Relaxed structures: MoC

In MoC, one Mo atom in 18 was replaced by Ag or Pb. All runs used one cell of 36 atoms, in which the atoms and the lattice relaxed.

Ag substituting for Mo in MoC (P-6m2), 1 in 18, relaxed in r2SCAN (VASP):
{"group": "R3m", "cell": {"a": 8.781, "c": 16.926}, "sites": [["Ag", "3a", 0, 0, 0.9995], ["C", "9b", 0.2136, 0.4272, 0.7539], ["C", "9b", 0.2139, 0.4279, 0.5789], ["C", "9b", 0.2208, 0.1104, 0.416], ["C", "9b", 0.221, 0.1105, 0.2498], ["C", "9b", 0.2216, 0.4433, 0.2516], ["C", "9b", 0.2217, 0.4434, 0.4167], ["Mo", "3a", 0, 0, 0.1635], ["Mo", "3a", 0, 0, 0.3326], ["Mo", "3a", 0, 0, 0.5003], ["Mo", "3a", 0, 0, 0.6672], ["Mo", "3a", 0, 0, 0.8354], ["Mo", "18c", 0.0005, 0.3324, 0.5001], ["Mo", "18c", 0.001, 0.3319, 0.6667]]}

Ag substituting for Mo in MoC (P-6m2), 1 in 18, relaxed in PBEsol (VASP):
{"group": "R3m", "cell": {"a": 8.712, "c": 16.845}, "sites": [["Ag", "3a", 0, 0, 0.9995], ["C", "9b", 0.2138, 0.4277, 0.7536], ["C", "9b", 0.2141, 0.4283, 0.5793], ["C", "9b", 0.2206, 0.1103, 0.4161], ["C", "9b", 0.2208, 0.1104, 0.2497], ["C", "9b", 0.2217, 0.4435, 0.2514], ["C", "9b", 0.2219, 0.4438, 0.4168], ["Mo", "3a", 0, 0, 0.1637], ["Mo", "3a", 0, 0, 0.3327], ["Mo", "3a", 0, 0, 0.5003], ["Mo", "3a", 0, 0, 0.6672], ["Mo", "3a", 0, 0, 0.8353], ["Mo", "18c", 0.0004, 0.3324, 0.5001], ["Mo", "18c", 0.001, 0.3323, 0.6667]]}

Pb substituting for Mo in MoC (P-6m2), 1 in 18, relaxed in r2SCAN (VASP):
{"group": "R3m", "cell": {"a": 8.828, "c": 16.992}, "sites": [["C", "9b", 0.2108, 0.4217, 0.7553], ["C", "9b", 0.211, 0.422, 0.5775], ["C", "9b", 0.2205, 0.1102, 0.4162], ["C", "9b", 0.2208, 0.1104, 0.2499], ["C", "9b", 0.2214, 0.1107, 0.5845], ["C", "9b", 0.2218, 0.1109, 0.75], ["Mo", "3a", 0, 0, 0.1656], ["Mo", "3a", 0, 0, 0.333], ["Mo", "3a", 0, 0, 0.5002], ["Mo", "3a", 0, 0, 0.6671], ["Mo", "3a", 0, 0, 0.8339], ["Mo", "18c", 0.0003, 0.3315, 0.5], ["Mo", "18c", 0.0054, 0.3337, 0.3334], ["Pb", "3a", 0, 0, 0]]}

Pb substituting for Mo in MoC (P-6m2), 1 in 18, relaxed in PBEsol (VASP):
{"group": "R3m", "cell": {"a": 8.762, "c": 16.902}, "sites": [["C", "9b", 0.2105, 0.4211, 0.755], ["C", "9b", 0.2108, 0.4215, 0.5779], ["C", "9b", 0.2204, 0.1102, 0.4162], ["C", "9b", 0.2208, 0.1104, 0.2497], ["C", "9b", 0.221, 0.1105, 0.5843], ["C", "9b", 0.2216, 0.1108, 0.7503], ["Mo", "3a", 0, 0, 0.1653], ["Mo", "3a", 0, 0, 0.3329], ["Mo", "3a", 0, 0, 0.5002], ["Mo", "3a", 0, 0, 0.6672], ["Mo", "3a", 0, 0, 0.8342], ["Mo", "18c", 0.0002, 0.3315, 0.5], ["Mo", "18c", 0.0051, 0.3336, 0.3334], ["Pb", "3a", 0, 0, 0]]}
